Relaxed structures: In3AlSb4

Films of In3AlSb4 with (11-20) faces were cut to different thicknesses. Each has the bulk's composition, and bare surfaces. The in-plane lattice was held at the bulk's, and all atoms relaxed.

In3AlSb4 (P3m1), relaxed in HSE06:
{"group": "P3m1", "cell": {"a": 4.55, "c": 14.975}, "sites": [["Al", "1c", "2/3", "1/3", 0.9934], ["In", "1b", "1/3", "2/3", 0.2391], ["In", "1b", "1/3", "2/3", 0.7497], ["In", "1c", "2/3", "1/3", 0.4942], ["Sb", "1b", "1/3", "2/3", 0.4281], ["Sb", "1b", "1/3", "2/3", 0.9396], ["Sb", "1c", "2/3", "1/3", 0.1724], ["Sb", "1c", "2/3", "1/3", 0.6833]]}

In3AlSb4 (P3m1), relaxed in r2SCAN+rVV10:
{"group": "P3m1", "cell": {"a": 4.532, "c": 14.943}, "sites": [["Al", "1c", "2/3", "1/3", 0.9933], ["In", "1b", "1/3", "2/3", 0.2394], ["In", "1b", "1/3", "2/3", 0.7499], ["In", "1c", "2/3", "1/3", 0.4944], ["Sb", "1b", "1/3", "2/3", 0.428], ["Sb", "1b", "1/3", "2/3", 0.9396], ["Sb", "1c", "2/3", "1/3", 0.1723], ["Sb", "1c", "2/3", "1/3", 0.6831]]}

The (11-20) surface of In3AlSb4 (P3m1), 4.5 Å film, relaxed in HSE06:
16
Lattice="14.9748 0 0 0 7.8814 0 0 0 15.2671" pbc="T T F"
Sb 10.068 6.707 6.143
Sb 6.273 1.252 6.15
Sb 2.477 6.64 6.16
Sb 13.937 1.17 6.386
In 3.715 1.016 7.273
Al 0.106 6.85 7.283
In 7.509 6.885 7.282
In 11.322 1.006 7.374
In 11.322 4.946 7.893
Al 0.106 2.91 7.984
In 7.509 2.944 7.986
In 3.715 4.956 7.994
Sb 13.937 5.111 8.881
Sb 2.477 2.7 9.107
Sb 10.068 2.766 9.124
Sb 6.273 5.193 9.117

The (11-20) surface of In3AlSb4 (P3m1), 4.5 Å film, relaxed in PBEsol:
16
Lattice="14.9247 0 0 0 7.8532 0 0 0 15.2671" pbc="T T F"
Sb 6.246 1.209 6.149
Sb 10.03 6.722 6.143
Sb 2.466 6.642 6.151
Sb 13.885 1.14 6.367
In 3.706 1.023 7.302
Al 0.107 6.81 7.307
In 7.491 6.84 7.313
In 11.291 1.027 7.398
In 11.291 4.953 7.869
Al 0.107 2.884 7.96
In 7.491 2.914 7.954
In 3.706 4.949 7.965
Sb 13.885 5.066 8.901
Sb 2.466 2.716 9.116
Sb 10.03 2.796 9.124
Sb 6.246 5.135 9.118

The (11-20) surface of In3AlSb4 (P3m1), 4.5 Å film, relaxed in r2SCAN:
16
Lattice="15.0078 0 0 0 7.8883 0 0 0 15.2671" pbc="T T F"
Sb 6.287 1.253 6.148
Sb 10.087 6.716 6.141
Sb 2.482 6.648 6.162
Sb 13.965 1.167 6.395
In 3.728 1.019 7.273
Al 0.108 6.853 7.282
In 7.527 6.891 7.283
In 11.346 1.006 7.38
In 11.346 4.95 7.887
Al 0.108 2.909 7.985
In 7.527 2.947 7.984
In 3.728 4.963 7.994
Sb 13.965 5.111 8.872
Sb 2.482 2.704 9.105
Sb 10.087 2.772 9.126
Sb 6.287 5.198 9.119

The (11-20) surface of In3AlSb4 (P3m1), 6.8 Å film, relaxed in HSE06:
24
Lattice="14.9748 0 0 0 7.8814 0 0 0 17.5341" pbc="T T F"
Sb 6.387 1.536 6.189
Sb 2.529 6.372 6.219
Sb 10.211 6.365 6.2
Sb 14.071 1.434 6.391
In 3.746 0.915 6.887
In 11.381 0.905 6.945
In 7.568 6.987 6.899
Al 0.114 6.972 7.078
In 7.173 2.514 8.767
Al 14.766 2.514 8.767
Sb 2.506 2.656 8.767
Sb 10.083 2.661 8.767
Sb 13.945 5.2 8.767
Sb 6.285 5.267 8.767
In 3.396 5.4 8.767
In 11.032 5.393 8.767
Al 0.114 6.972 10.456
In 3.746 0.915 10.647
In 11.381 0.905 10.589
In 7.568 6.987 10.635
Sb 14.071 1.434 11.143
Sb 6.387 1.536 11.345
Sb 2.529 6.372 11.316
Sb 10.211 6.365 11.334

The (11-20) surface of In3AlSb4 (P3m1), 6.8 Å film, relaxed in PBEsol:
24
Lattice="14.9247 0 0 0 7.8532 0 0 0 17.5341" pbc="T T F"
Sb 6.365 1.529 6.196
Sb 2.526 6.349 6.22
Sb 10.173 6.347 6.207
Sb 14.024 1.423 6.383
In 3.738 0.908 6.924
In 7.544 6.968 6.937
In 11.346 0.898 6.98
Al 0.122 6.95 7.114
In 7.154 2.478 8.767
Al 14.702 2.474 8.767
Sb 2.485 2.665 8.767
Sb 10.047 2.678 8.767
Sb 6.254 5.225 8.767
Sb 13.891 5.158 8.767
In 3.382 5.408 8.767
In 10.999 5.41 8.767
Al 0.122 6.95 10.42
In 3.738 0.908 10.61
In 11.346 0.898 10.554
In 7.544 6.968 10.597
Sb 14.024 1.423 11.151
Sb 6.365 1.529 11.338
Sb 2.526 6.349 11.315
Sb 10.173 6.347 11.327

The (11-20) surface of In3AlSb4 (P3m1), 6.8 Å film, relaxed in r2SCAN:
24
Lattice="15.0078 0 0 0 7.8883 0 0 0 17.5341" pbc="T T F"
Sb 6.4 1.536 6.185
Sb 2.532 6.38 6.216
Sb 10.231 6.374 6.196
Sb 14.1 1.429 6.389
In 3.757 0.916 6.89
In 11.406 0.907 6.949
In 7.586 6.994 6.902
Al 0.113 6.974 7.076
In 7.191 2.51 8.767
Al 14.801 2.515 8.767
Sb 2.511 2.662 8.767
Sb 10.102 2.669 8.767
Sb 13.973 5.203 8.767
Sb 6.298 5.268 8.767
In 3.407 5.41 8.767
In 11.056 5.406 8.767
Al 0.113 6.974 10.458
In 3.757 0.916 10.645
In 11.406 0.907 10.585
In 7.586 6.994 10.632
Sb 14.1 1.429 11.145
Sb 6.4 1.536 11.349
Sb 2.532 6.38 11.318
Sb 10.231 6.374 11.338

The (11-20) surface of In3AlSb4 (P3m1), 9.1 Å film, relaxed in HSE06:
32
Lattice="14.9748 0 0 0 7.8814 0 0 0 19.8011" pbc="T T F"
Sb 6.38 1.471 6.15
Sb 10.229 6.432 6.14
Sb 2.533 6.421 6.172
Sb 14.089 1.394 6.458
In 3.775 0.897 7.004
In 7.621 6.998 6.989
In 11.425 0.881 7.091
Al 0.175 6.972 7.195
In 7.25 2.568 8.618
In 3.48 5.326 8.607
In 11.093 5.33 8.608
Al 14.799 2.582 8.749
Sb 2.524 2.652 8.818
Sb 10.119 2.659 8.821
Sb 13.969 5.211 8.816
Sb 6.331 5.258 8.785
Sb 6.331 1.317 11.017
Sb 13.969 1.271 10.985
Sb 2.524 6.593 10.983
Sb 10.119 6.6 10.981
Al 14.799 6.523 11.052
In 3.48 1.385 11.194
In 11.093 1.39 11.193
In 7.25 6.509 11.183
Al 0.175 3.031 12.606
In 11.425 4.822 12.71
In 7.621 3.057 12.812
In 3.775 4.838 12.797
Sb 14.089 5.335 13.343
Sb 2.533 2.48 13.629
Sb 10.229 2.492 13.661
Sb 6.38 5.412 13.652

The (11-20) surface of In3AlSb4 (P3m1), 9.1 Å film, relaxed in PBEsol:
32
Lattice="14.9247 0 0 0 7.8532 0 0 0 19.8011" pbc="T T F"
Sb 6.351 1.461 6.169
Sb 2.533 6.397 6.179
Sb 10.191 6.419 6.155
Sb 14.046 1.384 6.465
In 7.602 6.984 7.035
In 3.765 0.882 7.055
In 11.396 0.87 7.137
Al 0.191 6.952 7.237
In 7.227 2.538 8.633
In 3.471 5.323 8.617
In 11.052 5.336 8.619
Al 14.736 2.556 8.764
Sb 2.506 2.658 8.828
Sb 10.081 2.67 8.825
Sb 6.307 5.221 8.788
Sb 13.912 5.175 8.814
Sb 13.912 1.248 10.988
Sb 6.307 1.294 11.013
Al 14.736 6.482 11.037
Sb 2.506 6.585 10.973
Sb 10.081 6.597 10.976
In 3.471 1.396 11.184
In 11.052 1.409 11.182
In 7.227 6.465 11.168
Al 0.191 3.026 12.564
In 3.765 4.809 12.746
In 11.396 4.797 12.664
In 7.602 3.058 12.766
Sb 14.046 5.311 13.336
Sb 2.533 2.47 13.622
Sb 10.191 2.492 13.646
Sb 6.351 5.388 13.632

The (11-20) surface of In3AlSb4 (P3m1), 9.1 Å film, relaxed in r2SCAN:
32
Lattice="15.0078 0 0 0 7.8883 0 0 0 19.8011" pbc="T T F"
Sb 6.394 1.472 6.147
Sb 10.25 6.438 6.137
Sb 2.539 6.427 6.17
Sb 14.116 1.392 6.461
In 3.787 0.896 7.004
In 7.641 7.006 6.991
In 11.448 0.879 7.094
Al 0.173 6.974 7.183
In 7.267 2.565 8.622
In 3.489 5.335 8.61
In 11.119 5.341 8.61
Al 14.833 2.584 8.753
Sb 2.529 2.658 8.812
Sb 10.138 2.667 8.816
Sb 13.999 5.216 8.806
Sb 6.343 5.259 8.778
Sb 6.343 1.315 11.023
Sb 13.999 1.271 10.995
Al 14.833 6.528 11.048
Sb 2.529 6.602 10.989
Sb 10.138 6.611 10.985
In 3.489 1.391 11.191
In 11.119 1.397 11.191
In 7.267 6.509 11.179
Al 0.173 3.03 12.619
In 11.448 4.823 12.707
In 7.641 3.061 12.81
In 3.787 4.84 12.797
Sb 14.116 5.336 13.34
Sb 2.539 2.482 13.631
Sb 10.25 2.494 13.664
Sb 6.394 5.416 13.654

The (11-20) surface of In3AlSb4 (P3m1), 11.3 Å film, relaxed in HSE06:
40
Lattice="14.9748 0 0 0 7.8814 0 0 0 22.0682" pbc="T T F"
Sb 6.403 1.486 6.152
Sb 2.547 6.393 6.199
Sb 10.26 6.403 6.165
Sb 14.122 1.4 6.492
In 7.642 7.002 6.948
In 3.792 0.886 6.957
In 11.449 0.872 7.046
Al 0.199 6.975 7.219
In 7.264 2.566 8.636
Sb 2.533 2.66 8.743
Sb 10.127 2.674 8.731
Sb 6.336 5.25 8.717
In 3.486 5.331 8.655
In 11.125 5.335 8.654
Al 14.816 2.58 8.791
Sb 13.99 5.207 8.839
In 3.52 1.331 11.034
Sb 6.358 1.336 11.034
Sb 13.984 1.315 11.034
In 11.115 1.354 11.034
Sb 2.523 6.561 11.034
In 7.31 6.553 11.034
Sb 10.166 6.564 11.034
Al 14.8 6.578 11.034
Sb 13.99 5.207 13.229
Al 14.816 2.58 13.277
Sb 2.533 2.66 13.325
Sb 10.127 2.674 13.337
In 7.264 2.566 13.432
Sb 6.336 5.25 13.351
In 3.486 5.331 13.414
In 11.125 5.335 13.414
Al 0.199 6.975 14.849
In 11.449 0.872 15.022
In 3.792 0.886 15.111
In 7.642 7.002 15.12
Sb 14.122 1.4 15.576
Sb 6.403 1.486 15.917
Sb 2.547 6.393 15.869
Sb 10.26 6.403 15.903

The (11-20) surface of In3AlSb4 (P3m1), 11.3 Å film, relaxed in PBEsol:
40
Lattice="14.9247 0 0 0 7.8532 0 0 0 22.0682" pbc="T T F"
Sb 6.379 1.479 6.175
Sb 2.55 6.367 6.212
Sb 10.221 6.386 6.187
Sb 14.079 1.39 6.5
In 3.787 0.871 7.011
In 7.622 6.99 7.004
In 11.421 0.858 7.099
Al 0.22 6.958 7.268
In 7.243 2.539 8.652
Sb 10.093 2.683 8.74
Sb 6.312 5.215 8.729
In 3.478 5.328 8.67
In 11.089 5.338 8.667
Al 14.757 2.556 8.802
Sb 2.517 2.665 8.754
Sb 13.938 5.174 8.844
In 3.502 1.333 11.034
Sb 6.33 1.321 11.034
Sb 13.926 1.299 11.034
In 11.07 1.36 11.034
Sb 2.503 6.545 11.034
In 7.282 6.521 11.034
Al 14.734 6.545 11.034
Sb 10.126 6.551 11.034
Sb 13.938 5.174 13.224
Al 14.757 2.556 13.266
Sb 2.517 2.665 13.315
Sb 10.093 2.683 13.328
Sb 6.312 5.215 13.339
In 7.243 2.539 13.416
In 3.478 5.328 13.398
In 11.089 5.338 13.401
Al 0.22 6.958 14.8
In 11.421 0.858 14.969
In 3.787 0.871 15.057
In 7.622 6.99 15.064
Sb 14.079 1.39 15.569
Sb 6.379 1.479 15.893
Sb 2.55 6.367 15.856
Sb 10.221 6.386 15.882

The (11-20) surface of In3AlSb4 (P3m1), 11.3 Å film, relaxed in r2SCAN:
40
Lattice="15.0078 0 0 0 7.8883 0 0 0 22.0682" pbc="T T F"
Sb 6.417 1.485 6.146
Sb 2.553 6.4 6.194
Sb 10.281 6.41 6.158
Sb 14.149 1.396 6.489
In 3.804 0.885 6.958
In 11.473 0.871 7.049
In 7.662 7.01 6.95
Al 0.199 6.977 7.208
In 7.282 2.563 8.634
Sb 2.537 2.666 8.739
Sb 10.147 2.681 8.727
In 3.498 5.34 8.653
Sb 6.349 5.251 8.713
In 11.15 5.346 8.652
Al 14.85 2.581 8.789
Sb 14.02 5.211 8.832
In 3.528 1.334 11.034
Sb 6.369 1.335 11.034
Sb 14.015 1.316 11.034
In 11.141 1.36 11.034
Sb 2.526 6.567 11.034
In 7.326 6.556 11.034
Sb 10.186 6.574 11.034
Al 14.832 6.582 11.034
Sb 14.02 5.211 13.236
Al 14.85 2.581 13.279
Sb 2.537 2.666 13.329
Sb 10.147 2.681 13.341
In 7.282 2.563 13.434
In 3.498 5.34 13.415
Sb 6.349 5.251 13.355
In 11.15 5.346 13.417
Al 0.199 6.977 14.86
In 11.473 0.871 15.019
In 3.804 0.885 15.11
In 7.662 7.01 15.118
Sb 14.149 1.396 15.579
Sb 6.417 1.485 15.922
Sb 2.553 6.4 15.874
Sb 10.281 6.41 15.91

The (11-20) surface of In3AlSb4 (P3m1), 11.3 Å film, relaxed in r2SCAN+rVV10:
40
Lattice="14.9436 0 0 0 7.8488 0 0 0 22.0682" pbc="T T F"
Sb 6.394 1.487 6.158
Sb 2.551 6.356 6.202
Sb 10.238 6.368 6.17
Sb 14.09 1.398 6.495
In 3.792 0.876 6.977
In 7.632 6.979 6.97
In 11.424 0.862 7.067
Al 0.203 6.944 7.216
In 7.249 2.547 8.645
Sb 2.526 2.653 8.749
Sb 10.1 2.67 8.737
Sb 6.321 5.224 8.723
In 3.483 5.316 8.665
In 11.101 5.322 8.662
Al 14.783 2.568 8.797
Sb 13.957 5.185 8.839
In 3.513 1.328 11.034
Sb 6.34 1.326 11.034
Sb 13.95 1.31 11.034
In 11.09 1.357 11.034
Sb 2.511 6.535 11.034
In 7.294 6.519 11.034
Sb 10.139 6.542 11.034
Al 14.762 6.549 11.034
Sb 13.957 5.185 13.23
Al 14.783 2.568 13.272
Sb 2.526 2.653 13.32
Sb 10.1 2.67 13.332
Sb 6.321 5.224 13.345
In 7.249 2.547 13.423
In 3.483 5.316 13.403
In 11.101 5.322 13.406
Al 0.203 6.944 14.852
In 11.424 0.862 15.001
In 3.792 0.876 15.091
In 7.632 6.979 15.098
Sb 14.09 1.398 15.574
Sb 6.394 1.487 15.91
Sb 2.551 6.356 15.866
Sb 10.238 6.368 15.899
